Relaxed structures: Sr2SnRuO6

In Sr2SnRuO6, every Ru atom was replaced by Ti or Hf. Each began in the structure of Sr2SnRuO6, and the atoms and the lattice relaxed within its symmetry.

Sr2HfSnO6 (I4/m), held on the lattice of Sr2SnRuO6, relaxed in PBEsol (GPAW):
{"group": "I4/m", "cell": {"a": 5.579, "c": 8.102}, "sites": [["Hf", "2b", 0, 0, 0.5], ["O", "4e", 0, 0, 0.2491], ["O", "8h", 0.1898, 0.6923, 0], ["Sn", "2a", 0, 0, 0], ["Sr", "4d", 0, 0.5, 0.25]]}

Sr2HfSnO6 (I4/m), held on the lattice of Sr2SnRuO6, relaxed in LDA (VASP):
{"group": "I4/m", "cell": {"a": 5.535, "c": 8.067}, "sites": [["Hf", "2b", 0, 0, 0.5], ["O", "4e", 0, 0, 0.2503], ["O", "8h", 0.1899, 0.31, 0.5], ["Sn", "2a", 0, 0, 0], ["Sr", "4d", 0, 0.5, 0.25]]}
